Relaxed structures: WP

In WP, one P atom in 18 was replaced by B, O or S. All runs used one cell of 36 atoms, in which the atoms and the lattice relaxed.

B substituting for P in WP (P-6m2), 1 in 18, relaxed in PBEsol:
{"group": "R3m", "cell": {"a": 9.586, "c": 19.105}, "sites": [["B", "3a", 0, 0, 0.7775], ["P", "3a", 0, 0, 0.1119], ["P", "3a", 0, 0, 0.2788], ["P", "3a", 0, 0, 0.4437], ["P", "3a", 0, 0, 0.61], ["P", "3a", 0, 0, 0.9445], ["P", "18c", 0.0001, 0.3304, 0.7778], ["P", "18c", 0.0011, 0.3321, 0.6111], ["W", "9b", 0.2135, 0.1067, 0.6959], ["W", "9b", 0.2141, 0.1071, 0.8596], ["W", "9b", 0.2215, 0.443, 0.0279], ["W", "9b", 0.222, 0.4439, 0.8615], ["W", "9b", 0.222, 0.111, 0.0281], ["W", "9b", 0.2221, 0.4443, 0.1939]]}

O substituting for P in WP (P-6m2), 1 in 18, relaxed in PBEsol:
{"group": "R3m", "cell": {"a": 9.562, "c": 19.314}, "sites": [["O", "3a", 0, 0, 0.7455], ["P", "3a", 0, 0, 0.1145], ["P", "3a", 0, 0, 0.28], ["P", "3a", 0, 0, 0.4442], ["P", "3a", 0, 0, 0.6056], ["P", "3a", 0, 0, 0.9425], ["P", "18c", 0.0004, 0.3283, 0.7789], ["P", "18c", 0.0005, 0.3354, 0.2793], ["W", "9b", 0.2147, 0.1074, 0.6936], ["W", "9b", 0.2182, 0.1091, 0.0295], ["W", "9b", 0.2203, 0.4405, 0.1935], ["W", "9b", 0.2208, 0.4416, 0.8628], ["W", "9b", 0.2209, 0.4418, 0.029], ["W", "9b", 0.2217, 0.4433, 0.531]]}

S substituting for P in WP (P-6m2), 1 in 18, relaxed in PBEsol:
{"group": "R3m", "cell": {"a": 9.636, "c": 19.139}, "sites": [["P", "3a", 0, 0, 0.2778], ["P", "3a", 0, 0, 0.4445], ["P", "3a", 0, 0, 0.611], ["P", "3a", 0, 0, 0.7777], ["P", "3a", 0, 0, 0.9445], ["P", "18c", 0.0002, 0.3335, 0.6111], ["P", "18c", 0.0002, 0.3342, 0.1111], ["S", "3a", 0, 0, 0.1111], ["W", "9b", 0.2219, 0.1109, 0.8613], ["W", "9b", 0.222, 0.111, 0.6944], ["W", "9b", 0.2221, 0.4443, 0.1945], ["W", "9b", 0.2222, 0.1111, 0.0279], ["W", "9b", 0.2222, 0.4444, 0.0277], ["W", "9b", 0.2222, 0.4444, 0.861]]}
